Tetragonal SrCa2Si from first principles

SrCa2Si was built from SrCa2Ga (P4/mmm) by replacing Ga by Si.

Method
The geometry is from r2SCAN (our DFT code, 500 eV cutoff) under symmetry constraints. Values from the hybrid HSE06 (our DFT code) follow a separate relaxation.

Computing times, on virtual CPUs of a shared AMD EPYC server
Method | k-points | One run
r2SCAN (our DFT code) | 10×10×4 | 42 s on 1 CPU
r2SCAN+rVV10 (VASP) | 10×10×4 | not given
OFR2 (VASP) | 10×10×4 | not given
HSE06 (our DFT code) | 8×8×3 | 39 s on 2 CPUs
HSE12s (our DFT code) | 8×8×3 | 38 s on 2 CPUs
One run is the wall time to compute the 4-atom cell from scratch, at fixed geometry with those k-points, plus any analysis of its bands, orbitals and charges, which differs between methods.

The plasma energy is the unscreened one, from the bands' slopes on the Fermi surface, which was sampled on a fine grid of its own, and not on the k-mesh. It is not the plasmon's energy, which is shifted by transitions between bands. Among metals that have been measured, Drude fits to optical data mostly come within 10% of such values for simple and noble metals. They are up to about 40% lower for transition metals and their compounds, and lower still for strongly correlated ones. The mean over directions is a root mean square. The product ρλ of resistivity and mean free path follows from the Fermi surface alone, which was sampled on a fine grid of its own, and not on the k-mesh. It assumes one mean free path λ for all electrons, and gives neither ρ nor λ by itself. The smaller it is, the less resistivity a thin film's or wire's surfaces add. As a guide to real films it is rough: among metals that have been measured, fits to resistivity against thickness match it for some, and are larger for most, at times tenfold. The mean over directions is a harmonic one. HSE06 tends to make a metal's bands too wide and its moments too large, so a GGA is often nearer to measurement.

Structure
The crystal is tetragonal (P4/mmm). Its primitive cell in JSON:
{"lattice_angstrom": [[3.6844, 0.0, 0.0], [0.0, 3.6844, 0.0], [0.0, 0.0, 10.2207]], "species": ["Ca", "Ca", "Si", "Sr"], "fractional": [[0.5, 0.5, 0.3319], [0.5, 0.5, 0.6681], [0.0, 0.0, 0.5], [0.0, 0.0, 0.0]]}

Properties
Formation energy (eV/atom): r2SCAN gives −0.168, HSE06 gives −0.097
Volume per atom (Å³): r2SCAN gives 34.69, HSE06 gives 34.82
Drude plasma energy (mean over directions), in eV: r2SCAN gives 3.68
Resistivity times mean free path, ρλ (mean over directions), in 10⁻¹⁶ Ω m²: r2SCAN gives 20.3

It has no band gap in r2SCAN. It has none in HSE06 or HSE12s either. Local-orbital LDA in the program SIESTA disagrees on the volume per atom, giving 30.98 Å³. LDA in the program VASP disagrees on the volume per atom, giving 31.31 Å³.

Stability
At 0 K, PBEsol in our DFT code finds an imaginary vibration in a supercell of 128 atoms, which may only come from too few k-points, though PBEsol in the program GPAW finds no imaginary vibration at the zone centre.